Crystal record: In3IrAu2 (P4/mmm)

This crystal was modelled from Mg3IrAu2 (P4/mmm) by replacing Mg by In.

Our DFT code relaxed the cell in r2SCAN, with our DFT code's soft PAW datasets, plane waves to 500 eV, Gaussian smearing of 0.1 eV. A copy was also relaxed with the machine-learned potential MACE-MPA-0 and rMS-RPBEl (VASP).

Computing times, on virtual CPUs of a shared AMD EPYC server
Method | k-points | One run
r2SCAN (our DFT code) | 12×12×4 | 54 s on 1 CPU
r2SCAN (VASP) | 12×12×4 | not given
r2SCAN+D3(BJ)-ATM (our DFT code) | 12×12×4 | 67 s on 2 CPUs
rMS-RPBEl (VASP) | 12×12×4 | not given
HSE06 (our DFT code) | 10×10×3 | 64 s on 4 CPUs
MACE-MPA-0 | n/a | under 1 s on 1 CPU
One run is the wall time to compute the 6-atom cell from scratch, at fixed geometry with those k-points, plus any analysis of its bands, orbitals and charges, which differs between methods.

A machine-learned potential finds that this structure, once disturbed, distorts and gains at least 62 meV per atom. rMS-RPBEl is a regularised meta-GGA “made simple”, meant for molecules on metals. The density of states is a broadened average over interpolated bands, and can be 20% or more from the value at the Fermi level itself.

The crystal is tetragonal, P4/mmm (No. 123), with a = 3.123 Å, c = 11.615 Å. Its sites are In 1a (0, 0, 0), 2g (0, 0, 0.3496); Ir 1d (1/2, 1/2, 1/2); Au 2h (1/2, 1/2, 0.1767).

Formation energy (eV/atom): r2SCAN gives −0.095, MACE-MPA-0 gives −0.062, rMS-RPBEl gives −0.051
Volume per atom (Å³): r2SCAN gives 18.88, MACE-MPA-0 gives 19.51, rMS-RPBEl gives 18.73
Density of states at E_F (states/eV per atom): r2SCAN gives 0.34, rMS-RPBEl gives 0.36
Highest phonon at Γ (cm⁻¹): r2SCAN gives 159, MACE-MPA-0 gives 147

It has no band gap in r2SCAN. It has none in HSE06 either.

At 0 K, PBEsol in our DFT code finds almost no stiffness against one strain.